Computed properties of Pb6TeS2Se3 (Cm)

This crystal was derived from Pb2SSe (Cm; itself made from PbS by substitution) by replacing 33.3% of the S by Te in an ordered pattern.

Method
The geometry is from r2SCAN (VASP, 450 eV cutoff) under symmetry constraints. Values from PBE (GPAW) follow a separate relaxation.

Computing times, on virtual CPUs of a shared server
Method | k-points | One run
r2SCAN (VASP) | 6×6×3 | not given
r2SCAN (GPAW) | 6×6×3 | 52 min on 8 CPUs
PBE (GPAW) | 6×6×3 | 8.3 min on 8 CPUs
revTPSS (VASP) | 6×6×3 | not given
HSE06@PBE (GPAW) | 4×4×2 | 13 min on 8 CPUs
One run is the wall time to compute the 12-atom cell from scratch, at fixed geometry with those k-points, plus any analysis of its bands, orbitals and charges, which differs between methods.

Spin-orbit coupling is left out of the properties listed below, though the crystal holds Pb and Te. The formation energy's elemental references include the S8 molecule.

Structure
The crystal is monoclinic, Cm (No. 8), with a = 17.252 Å, b = 4.265 Å, c = 10.698 Å, β = 111.3°. Its sites are Te 2a (0.6575, 0, 0.0073); S 2a (0.0508, 0, 0.2859), 2a (0.7188, 0, 0.6180); Se 2a (0.3762, 0, 0.9583), 2a (0.3252, 0, 0.3491), 2a (0.9891, 0, 0.6712); Pb 2a (0.8471, 0, 0.1715), 2a (0.0033, 0, 0.0021), 2a (0.5038, 0, 0.4934), 2a (0.6686, 0, 0.3352), 2a (0.1733, 0, 0.8077), 2a (0.3367, 0, 0.6590).

Stability
The polar vibrations of monochalcogenides of Ge, Sn or Pb are sensitive to the pseudopotential, the basis and, with a narrow gap or none, the k-mesh. Under one functional, two programs can differ on them by tens of cm⁻¹, and even on whether the cell is stable, so a difference between methods needn't come from the functional. At 0 K, local-orbital PBE in the program CP2K finds no imaginary vibration at the zone centre. Its r2SCAN energy of mixing from Pb2SSe and Pb2TeSe in the Cm structure is +6 meV/atom.

Properties
Property | Method and value
Band gap (eV) | r2SCAN gives 0.69, PBE gives 0.39
Formation energy (eV/atom) | r2SCAN gives −0.588, PBE gives −0.474
Volume per atom (Å³) | r2SCAN gives 30.55, PBE gives 30.99

In r2SCAN the gap is indirect; the valence edge is mainly Se p, Pb s and S p; the conduction edge is mainly Pb p. RevTPSS in the program VASP disagrees on the band gap, giving 0.06 eV.